Computed properties of Sc3Ir2NiSn3 (P-62m)

The starting structure is a calculated one from the Open Quantum Materials Database.

Our DFT code relaxed the cell in r2SCAN, with our DFT code's soft PAW datasets, plane waves to 500 eV, Gaussian smearing of 0.1 eV. A copy was also relaxed with PBEsol (our DFT code), the machine-learned potential PET-OMat-S and the hybrid HSE06 (our DFT code).

Computing times, on virtual CPUs of a shared AMD EPYC server
Method | k-points | One run
r2SCAN (our DFT code) | 5×5×9 | 61 s on 1 CPU
r2SCAN (VASP) | 5×5×9 | not given
PBEsol (our DFT code) | 5×5×9 | 27 s on 1 CPU
v2-sregTM (VASP) | 5×5×9 | not given
r2SCAN+rVV10 (our DFT code) | 5×5×9 | 44 s on 1 CPU
HSE06 (our DFT code) | 5×5×9 | 81 s on 6 CPUs
HISS (our DFT code) | 5×5×9 | 61 s on 6 CPUs
PET-OMat-S | n/a | under 1 s on 1 CPU
One run is the wall time to compute the 9-atom cell from scratch, at fixed geometry with those k-points, plus any analysis of its bands, orbitals and charges, which differs between methods.

The properties listed below are for a state with no moment on Ni. HSE06 tends to make a metal's bands too wide and its moments too large, so a GGA is often nearer to measurement. The density of states is a broadened average over interpolated bands, and can be 20% or more from the value at the Fermi level itself.

The crystal is hexagonal (P-62m). Its primitive cell in extended XYZ format, in Å:
9
Lattice="7.4938 0 0 -3.7469 6.4898 0 0 0 3.3541" pbc="T T T"
Sc -2.26 3.914 0
Sc 4.519 0 0
Sc 1.487 2.576 0
Ni 0 0 0
Sn -0.998 1.728 1.677
Sn 1.995 0 1.677
Sn 2.749 4.762 1.677
Ir 3.747 2.163 1.677
Ir 0 4.327 1.677

At 0 K, PBEsol finds no imaginary vibration at the zone centre.

Property | Method and value
Formation energy (eV/atom) | r2SCAN gives −0.847, PBEsol gives −0.830, PET-OMat-S gives −0.777, HSE06 gives −0.932
Bulk modulus (GPa) | PBEsol gives 136, PET-OMat-S gives 119, HSE06 gives 140
Density of states within 0.4 eV of E_F (states/eV per atom) | r2SCAN gives 0.27, PBEsol gives 0.31, HSE06 gives 0.18
Shear modulus (GPa) | PBEsol gives 67, PET-OMat-S gives 64

With 6×6×12 k-points in place of 5×5×9, r2SCAN gives a density of states within 0.4 eV of E_F of 0.31 states/eV per atom.